Computed properties of In5GaAlAsSb6 (Cm)

This crystal was built from Ga6AlAsSb6 (Imm2; itself made from GaSb by substitution) by replacing 83.3% of the Ga by In in an ordered pattern.

How was it computed?
We optimised the atoms and lattice with plane-wave r2SCAN in our DFT code, keeping the symmetry. We then ran the hybrid HSE06 (VASP) on the result. For comparison we relaxed it with PBEsol (our DFT code).

Computing times, on virtual CPUs of a shared AMD EPYC server
Method | k-points | One run
r2SCAN (our DFT code) | 5×5×5 | 2.4 min on 2 CPUs
PBEsol (our DFT code) | 5×5×5 | 3.6 min on 1 CPU
HLE17 (VASP) | 5×5×5 | not given
HSE06 (VASP) | 3×3×3 | not given
HISS (our DFT code) | 4×4×4 | 80 s on 8 CPUs
One run is the wall time to compute the 14-atom cell from scratch, at fixed geometry with those k-points, plus any analysis of its bands, orbitals and charges, which differs between methods. Semilocal runs correct the energies, forces and stresses of HISS (our DFT code) for a coarse k-mesh, and a single run's time leaves them out.

Spin-orbit coupling is left out of the properties listed below, though the crystal holds Sb.

Where are the atoms?
The crystal is monoclinic (Cm). Its primitive cell in POSCAR format:
In5GaAlAsSb6
1.0
4.5037 0 0
0 -0.0022 6.3534
-2.2518 -15.8017 3.1822
Al In Ga As Sb
1 5 1 1 6
Direct
0.0001 0.974 0.0003
0.2844 0.7202 0.5688
0.8577 0.1456 0.7153
0.4362 0.5683 0.8724
0.5666 0.4396 0.1331
0.1424 0.8638 0.2849
0.7128 0.2923 0.4255
0.5011 0.7723 0.0022
0.7821 0.4598 0.5641
0.36 0.8799 0.7199
0.934 0.3031 0.8681
0.066 0.1718 0.1319
0.6433 0.5974 0.2866
0.2134 0.0619 0.4269

What does the calculation predict?
Method | Band gap (eV) | Formation energy (eV/atom) | Volume per atom (Å³) | Bulk modulus (GPa)
r2SCAN | 0.13 | −0.253 | 32.29 | n/a
HSE06 | 0.40 | n/a | n/a | n/a
PBEsol | 0.00 | −0.094 | 31.84 | 46

The r2SCAN gap is so narrow that the bands may be crossed or inverted. The hybrid HISS in our DFT code disagrees on the band gap, giving 0.80 eV.

What is known of its stability?
At 0 K, r2SCAN finds no imaginary vibration at the zone centre.